Relaxed structures: Fe4CoPt2Ni

Films of Fe4CoPt2Ni with (110) faces were cut to different thicknesses. Each has the bulk's composition, and bare surfaces. The in-plane lattice was held at the bulk's, and all atoms relaxed.

Fe4CoPt2Ni (P4mm), spin-polarized, relaxed in PBEsol:
{"group": "P4mm", "cell": {"a": 2.659, "c": 13.788}, "sites": [["Co", "1b", 0.5, 0.5, 0.388], ["Fe", "1a", 0, 0, 0.0011], ["Fe", "1a", 0, 0, 0.2736], ["Fe", "1a", 0, 0, 0.4951], ["Fe", "1a", 0, 0, 0.7296], ["Ni", "1b", 0.5, 0.5, 0.61], ["Pt", "1b", 0.5, 0.5, 0.1374], ["Pt", "1b", 0.5, 0.5, 0.8652]]}

The (110) surface of Fe4CoPt2Ni (P4mm), 3.8 Å film, spin-polarized, relaxed in r2SCAN:
16
Lattice="13.6129 0 0 0 3.8647 0 0 0 14.8864" pbc="T T F"
Fe 6.94 1.932 6.391
Fe 9.851 1.932 6.375
Pt 1.821 0 6.527
Pt 11.534 0 6.495
Co 8.396 0 6.569
Fe 3.749 1.932 6.58
Fe 13.498 1.932 6.606
Ni 5.469 0 6.651
Ni 5.469 1.932 8.236
Fe 3.749 0 8.307
Fe 13.498 0 8.28
Co 8.396 1.932 8.317
Pt 1.821 1.932 8.36
Pt 11.534 1.932 8.391
Fe 6.94 0 8.495
Fe 9.851 0 8.511

The (110) surface of Fe4CoPt2Ni (P4mm), 3.8 Å film, spin-polarized, relaxed in PBEsol:
16
Lattice="13.7847 0 0 0 3.7616 0 0 0 14.8864" pbc="T T F"
Pt 1.79 0 6.515
Pt 11.744 0 6.497
Fe 7.074 1.881 6.452
Fe 9.976 1.881 6.462
Co 8.522 0 6.56
Fe 13.672 1.881 6.621
Ni 5.536 0 6.67
Fe 3.717 1.881 6.663
Fe 3.717 0 8.223
Ni 5.536 1.881 8.216
Fe 13.672 0 8.266
Co 8.522 1.881 8.327
Fe 7.074 0 8.435
Fe 9.976 0 8.425
Pt 1.79 1.881 8.371
Pt 11.744 1.881 8.389

The (110) surface of Fe4CoPt2Ni (P4mm), 5.7 Å film, spin-polarized, relaxed in r2SCAN:
24
Lattice="13.6129 0 0 0 3.8647 0 0 0 16.7728" pbc="T T F"
Fe 6.923 1.932 6.338
Fe 9.831 1.932 6.262
Pt 1.796 0 6.518
Co 8.402 0 6.488
Pt 11.623 0 6.482
Fe 13.446 1.932 6.584
Ni 5.416 0 6.678
Fe 3.803 1.932 6.663
Fe 3.68 0 8.386
Fe 7.006 0 8.386
Fe 9.838 0 8.386
Fe 13.509 0 8.386
Pt 1.791 1.932 8.386
Ni 5.544 1.932 8.386
Co 8.421 1.932 8.386
Pt 11.504 1.932 8.386
Ni 5.416 0 10.095
Fe 3.803 1.932 10.11
Fe 13.446 1.932 10.189
Pt 1.796 0 10.255
Co 8.402 0 10.285
Pt 11.623 0 10.291
Fe 6.923 1.932 10.435
Fe 9.831 1.932 10.511

The (110) surface of Fe4CoPt2Ni (P4mm), 5.7 Å film, spin-polarized, relaxed in PBEsol:
24
Lattice="13.7847 0 0 0 3.7616 0 0 0 16.7728" pbc="T T F"
Fe 6.977 1.881 6.378
Pt 1.857 0 6.512
Co 8.443 0 6.528
Pt 11.852 0 6.498
Fe 9.933 1.881 6.579
Fe 13.736 1.881 6.578
Ni 5.421 0 6.682
Fe 3.798 1.881 6.656
Fe 3.723 0 8.386
Fe 7.013 0 8.386
Fe 10.005 0 8.386
Fe 13.748 0 8.386
Pt 1.847 1.881 8.386
Ni 5.508 1.881 8.386
Co 8.36 1.881 8.386
Pt 11.857 1.881 8.386
Ni 5.421 0 10.091
Fe 3.798 1.881 10.117
Co 8.443 0 10.245
Fe 9.933 1.881 10.193
Fe 13.736 1.881 10.195
Pt 1.857 0 10.261
Pt 11.852 0 10.275
Fe 6.977 1.881 10.394

The (110) surface of Fe4CoPt2Ni (P4mm), 7.5 Å film, spin-polarized, relaxed in r2SCAN:
32
Lattice="13.6129 0 0 0 3.8647 0 0 0 18.6591" pbc="T T F"
Fe 9.845 1.932 6.216
Fe 6.863 1.932 6.3
Co 8.357 0 6.432
Pt 11.644 0 6.442
Pt 1.881 0 6.513
Fe 3.796 1.932 6.614
Fe 13.481 1.932 6.556
Ni 5.351 0 6.668
Fe 6.97 0 8.331
Fe 9.839 0 8.277
Fe 13.522 0 8.349
Co 8.405 1.932 8.317
Pt 1.803 1.932 8.363
Ni 5.492 1.932 8.404
Pt 11.561 1.932 8.354
Fe 3.708 0 8.455
Fe 3.708 1.932 10.205
Pt 1.803 0 10.296
Ni 5.492 0 10.255
Co 8.405 0 10.343
Pt 11.561 0 10.305
Fe 6.97 1.932 10.328
Fe 13.522 1.932 10.31
Fe 9.839 1.932 10.382
Fe 3.796 0 12.045
Ni 5.351 1.932 11.991
Fe 13.481 0 12.103
Pt 1.881 1.932 12.146
Co 8.357 1.932 12.227
Pt 11.644 1.932 12.217
Fe 6.863 0 12.359
Fe 9.845 0 12.443

The (110) surface of Fe4CoPt2Ni (P4mm), 7.5 Å film, spin-polarized, relaxed in PBEsol:
32
Lattice="13.7847 0 0 0 3.7616 0 0 0 18.6591" pbc="T T F"
Fe 6.956 1.881 6.398
Pt 1.905 0 6.513
Co 8.458 0 6.517
Pt 11.814 0 6.498
Fe 9.948 1.881 6.568
Fe 13.744 1.881 6.555
Ni 5.377 0 6.703
Fe 3.791 1.881 6.678
Fe 7.006 0 8.335
Fe 13.756 0 8.31
Fe 3.731 0 8.442
Fe 9.996 0 8.412
Pt 1.822 1.881 8.379
Ni 5.476 1.881 8.426
Co 8.392 1.881 8.365
Pt 11.892 1.881 8.38
Ni 5.476 0 10.233
Fe 3.731 1.881 10.217
Fe 9.996 1.881 10.247
Pt 1.822 0 10.28
Co 8.392 0 10.294
Pt 11.892 0 10.279
Fe 7.006 1.881 10.324
Fe 13.756 1.881 10.349
Fe 3.791 0 11.981
Ni 5.377 1.881 11.956
Fe 9.948 0 12.091
Fe 13.744 0 12.104
Pt 1.905 1.881 12.146
Co 8.458 1.881 12.142
Pt 11.814 1.881 12.161
Fe 6.956 0 12.262

The (110) surface of Fe4CoPt2Ni (P4mm), 9.4 Å film, spin-polarized, relaxed in r2SCAN:
40
Lattice="13.6129 0 0 0 3.8647 0 0 0 20.5455" pbc="T T F"
Fe 6.838 1.932 6.305
Fe 9.837 1.932 6.26
Co 8.339 0 6.408
Pt 11.657 0 6.412
Pt 1.925 0 6.503
Fe 13.52 1.932 6.506
Fe 3.779 1.932 6.618
Ni 5.295 0 6.674
Fe 6.944 0 8.302
Fe 9.857 0 8.26
Fe 13.544 0 8.262
Co 8.375 1.932 8.282
Pt 11.628 1.932 8.327
Pt 1.82 1.932 8.369
Ni 5.45 1.932 8.412
Fe 3.697 0 8.5
Pt 1.723 0 10.273
Ni 5.481 0 10.273
Co 8.395 0 10.273
Pt 11.646 0 10.273
Fe 3.71 1.932 10.273
Fe 6.957 1.932 10.273
Fe 9.855 1.932 10.273
Fe 13.518 1.932 10.273
Fe 3.697 0 12.045
Ni 5.45 1.932 12.133
Fe 6.944 0 12.244
Pt 1.82 1.932 12.177
Pt 11.628 1.932 12.219
Fe 9.857 0 12.285
Fe 13.544 0 12.283
Co 8.375 1.932 12.263
Ni 5.295 0 13.872
Fe 3.779 1.932 13.927
Pt 1.925 0 14.043
Fe 13.52 1.932 14.039
Co 8.339 0 14.137
Pt 11.657 0 14.133
Fe 6.838 1.932 14.241
Fe 9.837 1.932 14.285

The (110) surface of Fe4CoPt2Ni (P4mm), 9.4 Å film, spin-polarized, relaxed in PBEsol:
40
Lattice="13.7847 0 0 0 3.7616 0 0 0 20.5455" pbc="T T F"
Pt 1.901 0 6.51
Co 8.439 0 6.521
Pt 11.834 0 6.48
Fe 6.946 1.881 6.476
Fe 9.942 1.881 6.539
Fe 13.748 1.881 6.564
Ni 5.38 0 6.742
Fe 3.803 1.881 6.679
Fe 13.751 0 8.295
Fe 3.71 0 8.445
Fe 7.006 0 8.387
Fe 10.013 0 8.373
Pt 1.836 1.881 8.379
Co 8.439 1.881 8.366
Pt 11.876 1.881 8.368
Ni 5.415 1.881 8.475
Pt 1.795 0 10.273
Ni 5.41 0 10.273
Co 8.481 0 10.273
Pt 11.905 0 10.273
Fe 3.713 1.881 10.273
Fe 7.009 1.881 10.273
Fe 10.017 1.881 10.273
Fe 13.747 1.881 10.273
Fe 3.71 0 12.101
Ni 5.415 1.881 12.071
Fe 7.006 0 12.158
Fe 10.013 0 12.173
Pt 1.836 1.881 12.166
Co 8.439 1.881 12.18
Pt 11.876 1.881 12.177
Fe 13.751 0 12.25
Ni 5.38 0 13.803
Fe 3.803 1.881 13.866
Pt 1.901 0 14.035
Co 8.439 0 14.024
Fe 9.942 1.881 14.006
Fe 13.748 1.881 13.981
Pt 11.834 0 14.066
Fe 6.946 1.881 14.07
